Crystal record: La2Mn2N3Cl3 (P-6m2)

This crystal was built from Y2Mn2N3Cl3 (P-6m2; itself made from YMnO3 by substitution) by replacing Y by In, then replacing In by La.

The geometry is from PBE (420 eV cutoff) under symmetry constraints. Single-point runs followed with the hybrid HSE06. Values from the machine-learned potential PET-OMat-S follow a separate relaxation.

Computing times, on virtual CPUs of a shared Intel Xeon (Granite Rapids) server
Method | k-points | One run
PBE | 11×11×2 | 2.2 min on 2 CPUs
r2SCAN | 11×11×2 | 2.4 min on 2 CPUs
HSE06 | 6×6×1 | 6 min on 2 CPUs
PET-OMat-S | n/a | under 1 s on 1 CPU
One run is the wall time to compute the 10-atom cell from scratch, at fixed geometry with those k-points, plus any analysis of its bands, orbitals and charges, which differs between methods.

A machine-learned potential finds that this structure, once disturbed, distorts and gains at least 165 meV per atom. The density of states is a broadened average over interpolated bands, and can be 20% or more from the value at the Fermi level itself. The formation energy's elemental references include antiferromagnetic fcc Mn. Bulk La2Mn2N3Cl3 was computed with parallel spins. At its relaxed geometry under PBE, the lower of two antiparallel starts ends within 15 meV per magnetic atom, so the true order is left open.

The crystal is hexagonal, P-6m2 (No. 187), with a = 3.913 Å, c = 15.174 Å. Its sites are N 2h (1/3, 2/3, 0.1302), 1b (0, 0, 1/2); Cl 2i (2/3, 1/3, 0.3194), 1a (0, 0, 0); Mn 1f (2/3, 1/3, 1/2), 1c (1/3, 2/3, 0); La 2g (0, 0, 0.1880).

Method | Formation energy (eV/atom) | Spin moment per atom (μB) | Volume per atom (Å³) | Density of states at E_F (states/eV per atom)
PBE | −0.862 | 0.74 | 20.12 | 0.21
HSE06 | n/a | 0.80 | n/a | n/a
PET-OMat-S | −0.960 | n/a | 19.76 | n/a

It has no band gap in PBE, and the states at the Fermi level are mainly Mn d and N p.

At 0 K, PET-OMat-S finds it unstable, with imaginary vibration at the zone centre (down to 132i cm⁻¹).